Relaxed structures: GaAlNAs

In GaAlNAs, every As atom was replaced by P or Sb. Each began in the structure of GaAlNAs, and the atoms and the lattice relaxed within its symmetry.

GaAlNP (R3m), relaxed in PBE (VASP):
{"group": "R3m", "cell": {"a": 3.55, "c": 17.533}, "sites": [["Al", "3a", 0, 0, 0.0144], ["Ga", "3a", 0, 0, 0.4896], ["N", "3a", 0, 0, 0.1223], ["P", "3a", 0, 0, 0.6238]]}

GaAlNSb (R3m), unstable to distortion according to a learned potential, relaxed in PBE (VASP):
{"group": "R3m", "cell": {"a": 3.715, "c": 19.738}, "sites": [["Al", "3a", 0, 0, 0.9718], ["Ga", "3a", 0, 0, 0.5202], ["N", "3a", 0, 0, 0.8771], ["Sb", "3a", 0, 0, 0.3808]]}

GaAlNSb (R3m), held on the lattice of GaAlNAs, relaxed in PBE (VASP):
{"group": "R3m", "cell": {"a": 3.624, "c": 18.089}, "sites": [["Al", "3a", 0, 0, 0.0277], ["Ga", "3a", 0, 0, 0.4771], ["N", "3a", 0, 0, 0.128], ["Sb", "3a", 0, 0, 0.6172]]}
